Relaxed structures: In5P2As2Sb

Films of In5P2As2Sb with (010) faces were cut to different thicknesses. Each has the bulk's composition, and bare surfaces. Indices refer to the conventional cell of the ordered crystal (Cm). The in-plane lattice was held at the bulk's, and all atoms relaxed.

In5P2As2Sb (Cm), relaxed in HSE06:
{"group": "Cm", "cell": {"a": 14.336, "b": 4.32, "c": 10.577, "beta": 119.56}, "sites": [["As", "2a", 0.0029, 0, 0.0104], ["As", "2a", 0.2973, 0.5, 0.1891], ["In", "2a", 0.0134, 0, 0.7684], ["In", "2a", 0.1026, 0.5, 0.1613], ["In", "2a", 0.1868, 0, 0.5472], ["In", "2a", 0.2972, 0.5, 0.9387], ["In", "2a", 0.401, 0, 0.3352], ["P", "2a", 0.0983, 0.5, 0.4015], ["P", "2a", 0.2021, 0, 0.7996], ["Sb", "2a", 0.3986, 0, 0.5986]]}

The (010) surface of In5P2As2Sb (Cm), 4.3 Å film, relaxed in HSE06:
20
Lattice="12.9667 0.004 0 -2.8607 10.1877 0 0 0 15.1518" pbc="T T F"
Sb 10.597 3.129 5.906
As 4.832 5.179 6.247
As 3.406 1.1 6.274
P -0.886 7.242 6.389
P 6.248 9.203 6.384
In 8.793 1.387 7.182
In 10.314 5.624 7.174
In 3.081 3.512 7.258
In -1.172 9.581 7.3
In 4.601 7.548 7.354
In -0.452 2.452 7.798
In 6.741 4.49 7.851
In 8.134 8.607 7.894
In 5.261 0.528 7.978
In 0.879 6.479 7.97
P 7.028 2.15 8.762
P 1.195 4.107 8.768
As 12.746 0.088 8.905
As 8.459 6.196 8.878
Sb 2.684 8.221 9.246

The (010) surface of In5P2As2Sb (Cm), 4.3 Å film, relaxed in PBEsol:
20
Lattice="12.9001 0.0003 0 -2.8488 10.1445 0 0 0 15.1518" pbc="T T F"
Sb 10.539 3.117 5.912
As 4.806 5.154 6.23
As 3.378 1.099 6.252
P -0.891 7.21 6.373
P 6.215 9.164 6.364
In 8.751 1.377 7.201
In 10.261 5.595 7.201
In 3.067 3.495 7.269
In -1.166 9.539 7.312
In 4.583 7.51 7.358
In -0.442 2.438 7.794
In 6.709 4.467 7.84
In 8.093 8.568 7.883
In 5.235 0.523 7.95
In 0.877 6.449 7.951
P 6.984 2.138 8.778
P 1.189 4.092 8.788
As 12.681 0.082 8.922
As 8.404 6.171 8.9
Sb 2.664 8.189 9.24

The (010) surface of In5P2As2Sb (Cm), 4.3 Å film, relaxed in r2SCAN:
20
Lattice="12.9581 -0.004 0 -2.865 10.1898 0 0 0 15.1518" pbc="T T F"
Sb 10.588 3.124 5.897
As 4.825 5.178 6.244
As 3.401 1.099 6.269
P -0.891 7.244 6.387
P 6.238 9.199 6.38
In 8.788 1.383 7.184
In 10.304 5.615 7.179
In 3.079 3.509 7.259
In -1.177 9.584 7.303
In 4.593 7.543 7.358
In -0.453 2.45 7.794
In 6.735 4.487 7.848
In 8.126 8.601 7.893
In 5.258 0.522 7.972
In 0.876 6.479 7.968
P 7.02 2.147 8.765
P 1.191 4.106 8.772
As 12.737 0.081 8.908
As 8.448 6.192 8.883
Sb 2.676 8.221 9.255

The (010) surface of In5P2As2Sb (Cm), 6.5 Å film, relaxed in HSE06:
30
Lattice="12.9667 0.004 0 -2.8607 10.1877 0 0 0 17.3036" pbc="T T F"
Sb 10.849 3.035 6.069
As 3.581 1.083 6.253
As 5.123 4.991 6.255
P -0.726 7.155 6.357
P 6.535 9.173 6.353
In 4.71 7.506 6.824
In 8.747 1.364 6.893
In 3.022 3.555 6.905
In 10.282 5.662 6.85
In -1.183 9.58 6.891
As 12.786 0.06 8.652
In 4.773 0.751 8.652
P 7.009 2.076 8.652
In 12.095 2.644 8.652
P 1.236 4.165 8.652
In 6.3 4.58 8.652
As 8.433 6.217 8.652
In 0.377 6.627 8.652
Sb 2.701 8.223 8.652
In 7.681 8.781 8.652
In 8.747 1.364 10.411
In 3.022 3.555 10.398
In -1.183 9.58 10.412
In 10.282 5.662 10.453
In 4.71 7.506 10.48
P -0.726 7.155 10.947
As 5.123 4.991 11.049
P 6.535 9.173 10.951
As 3.581 1.083 11.051
Sb 10.849 3.035 11.234

The (010) surface of In5P2As2Sb (Cm), 6.5 Å film, relaxed in PBEsol:
30
Lattice="12.9001 0.0003 0 -2.8488 10.1445 0 0 0 17.3036" pbc="T T F"
Sb 10.802 3.015 6.072
As 3.571 1.076 6.246
As 5.107 4.96 6.251
P -0.709 7.118 6.345
P 6.512 9.132 6.342
In 4.694 7.468 6.847
In 8.706 1.354 6.914
In 3.008 3.539 6.924
In 10.234 5.632 6.872
In -1.172 9.534 6.911
As 12.71 0.059 8.652
In 4.72 0.761 8.652
P 6.959 2.069 8.652
In 12.011 2.636 8.652
P 1.215 4.151 8.652
In 6.246 4.562 8.652
As 8.374 6.195 8.652
In 0.349 6.601 8.652
Sb 2.672 8.194 8.652
In 7.616 8.753 8.652
In 8.706 1.354 10.39
In 3.008 3.539 10.38
In 10.234 5.632 10.432
In -1.172 9.534 10.393
In 4.694 7.468 10.457
P -0.709 7.118 10.958
P 6.512 9.132 10.962
As 3.571 1.076 11.058
As 5.107 4.96 11.053
Sb 10.802 3.015 11.232

The (010) surface of In5P2As2Sb (Cm), 6.5 Å film, relaxed in r2SCAN:
30
Lattice="12.9581 -0.004 0 -2.865 10.1898 0 0 0 17.3036" pbc="T T F"
Sb 10.843 3.028 6.059
As 3.579 1.082 6.248
As 5.122 4.984 6.251
P -0.728 7.157 6.349
P 6.532 9.168 6.345
In 10.27 5.656 6.846
In 4.708 7.499 6.821
In 8.741 1.357 6.889
In 3.017 3.555 6.902
In -1.189 9.583 6.889
As 12.775 0.054 8.652
In 4.76 0.75 8.652
P 7.002 2.072 8.652
In 12.074 2.638 8.652
P 1.228 4.166 8.652
In 6.29 4.577 8.652
As 8.423 6.213 8.652
In 0.365 6.629 8.652
Sb 2.695 8.222 8.652
In 7.668 8.778 8.652
In 8.741 1.357 10.415
In 3.017 3.555 10.402
In -1.189 9.583 10.414
In 10.27 5.656 10.458
In 4.708 7.499 10.483
P -0.728 7.157 10.955
P 6.532 9.168 10.959
As 3.579 1.082 11.056
As 5.122 4.984 11.053
Sb 10.843 3.028 11.244

The (010) surface of In5P2As2Sb (Cm), 8.6 Å film, relaxed in HSE06:
40
Lattice="12.9667 0.004 0 -2.8607 10.1877 0 0 0 19.4554" pbc="T T F"
Sb 10.815 3.05 5.977
As 3.548 1.081 6.214
As 5.143 5.001 6.21
P -0.718 7.137 6.373
P 6.526 9.182 6.366
In 4.749 7.484 6.932
In 8.816 1.367 7.022
In 3.114 3.542 7.02
In 10.331 5.629 6.984
In -1.123 9.542 7.032
In -0.716 2.579 8.394
In 4.893 0.703 8.466
In 6.405 4.572 8.511
In 0.473 6.573 8.561
In 7.75 8.753 8.564
As 12.847 0.015 8.739
P 7.058 2.074 8.707
P 1.316 4.134 8.702
As 8.498 6.211 8.749
Sb 2.766 8.193 8.733
As 3.445 1.115 10.706
Sb 10.68 3.102 10.722
As 4.934 5.107 10.716
P -0.856 7.166 10.748
P 6.369 9.229 10.754
In 8.387 1.481 10.894
In 2.697 3.658 10.891
In -1.508 9.664 10.944
In 9.946 5.799 10.989
In 4.337 7.675 11.061
In 6.791 4.45 12.424
In 0.903 6.459 12.433
In 8.167 8.637 12.435
In 5.278 0.533 12.471
In -0.304 2.388 12.524
P 7.195 2.045 13.083
P 1.472 4.086 13.089
As 8.601 6.177 13.242
As -2.771 10.093 13.245
Sb 2.901 8.142 13.478

The (010) surface of In5P2As2Sb (Cm), 8.6 Å film, relaxed in PBEsol:
40
Lattice="12.9001 0.0003 0 -2.8488 10.1445 0 0 0 19.4554" pbc="T T F"
Sb 10.763 3.033 5.981
As 3.529 1.076 6.205
As 5.128 4.971 6.211
P -0.706 7.101 6.367
P 6.497 9.141 6.359
In 3.106 3.524 7.046
In 10.286 5.597 7.018
In 4.732 7.443 6.961
In 8.781 1.357 7.051
In -1.112 9.496 7.058
In -0.717 2.571 8.393
In 4.856 0.705 8.458
In 6.365 4.553 8.518
In 0.456 6.544 8.567
In 7.695 8.718 8.566
As 12.773 0.013 8.748
P 7.013 2.065 8.716
P 1.303 4.119 8.712
Sb 2.743 8.161 8.746
As 8.447 6.187 8.766
As 3.421 1.114 10.689
Sb 10.617 3.089 10.71
As 4.899 5.085 10.707
P -0.862 7.137 10.74
P 6.329 9.192 10.744
In 8.33 1.472 10.888
In 2.669 3.645 10.889
In -1.509 9.625 10.938
In 9.882 5.777 10.997
In 4.308 7.644 11.062
In 5.26 0.525 12.438
In 6.763 4.424 12.398
In 0.906 6.429 12.404
In 8.132 8.597 12.409
In -0.293 2.37 12.494
P 7.169 2.029 13.088
P 1.471 4.068 13.096
As -2.746 10.043 13.245
As 8.554 6.149 13.25
Sb 2.889 8.105 13.474

The (010) surface of In5P2As2Sb (Cm), 8.6 Å film, relaxed in r2SCAN:
40
Lattice="12.9581 -0.004 0 -2.865 10.1898 0 0 0 19.4554" pbc="T T F"
Sb 10.809 3.044 5.966
As 3.544 1.08 6.205
As 5.144 4.994 6.204
P -0.721 7.138 6.364
P 6.524 9.177 6.358
In 4.748 7.475 6.927
In 8.811 1.36 7.016
In 3.111 3.54 7.012
In 10.319 5.622 6.981
In -1.129 9.544 7.029
In -0.723 2.58 8.392
In 4.883 0.702 8.461
In 6.397 4.57 8.512
In 0.463 6.573 8.56
In 7.737 8.75 8.565
As 12.837 0.008 8.739
P 7.05 2.07 8.704
P 1.312 4.133 8.698
Sb 2.759 8.193 8.727
As 8.488 6.208 8.75
As 3.441 1.115 10.705
Sb 10.671 3.096 10.729
As 4.926 5.105 10.717
P -0.861 7.167 10.751
P 6.358 9.226 10.757
In 8.375 1.476 10.896
In 2.69 3.657 10.89
In -1.515 9.667 10.944
In 9.929 5.795 10.995
In 4.324 7.673 11.063
In 6.783 4.447 12.427
In 0.899 6.457 12.439
In 8.157 8.633 12.443
In 5.272 0.529 12.474
In -0.299 2.382 12.529
P 7.191 2.042 13.091
P 1.477 4.084 13.097
As 8.591 6.173 13.25
As -2.767 10.091 13.251
Sb 2.898 8.141 13.49
